Computed properties of P3Te2S2 (C2/m)

This crystal was modelled from Bi3Te2S2 (C2/m) by replacing Bi by P.

How was it computed?
PBEsol: plane-wave DFT (VASP), gave the structure
PET-MAD-S 1.6: machine-learned potential, relaxed for itself

Computing times, on virtual CPUs of a shared Intel Xeon server
Method | k-points | One run
PBEsol (VASP) | 11×7×11 | 3 min on 2 CPUs
PET-MAD-S 1.6 | n/a | under 1 s on 1 CPU
One run is the wall time to compute the 7-atom cell from scratch, at fixed geometry with those k-points, plus any analysis of its bands, orbitals and charges, which differs between methods.

A machine-learned potential finds that this structure, once disturbed, distorts and gains at least 98 meV per atom. The formation energy's elemental references include orthorhombic P and the S8 molecule. The density of states is a broadened average over interpolated bands, and can be 20% or more from the value at the Fermi level itself.

Where are the atoms?
The crystal is monoclinic (C2/m). Its primitive cell in extended XYZ format, in Å:
7
Lattice="0 3.7772 0 -1.8769 0 5.7635 6.9851 -1.8886 0.4498" pbc="T T T"
S 0.511 0 5.121
S 4.597 1.889 1.092
Te 4.288 0 4.344
Te 0.821 1.889 1.869
P 0 0 0
P 2.765 0 1.458
P 2.343 1.889 4.755

What does the calculation predict?
Property | Method and value
Formation energy (eV/atom) | PBEsol gives 0.155, PET-MAD-S 1.6 gives 0.229
Volume per atom (Å³) | PBEsol gives 22.18, PET-MAD-S 1.6 gives 23.82
Bulk modulus (GPa) | PET-MAD-S 1.6 gives 20
Density of states at E_F (states/eV per atom) | PBEsol gives 0.37

It has no band gap in PBEsol, and the states at the Fermi level are mainly P p and Te p. r2SCAN in the program VASP has no result, as it relaxes the crystal to another structure.

What is known of its stability?
At 0 K, PET-MAD-S 1.6 finds it unstable, with imaginary vibration at the zone centre (down to 209i cm⁻¹). In PBEsol it is unstable against its elements.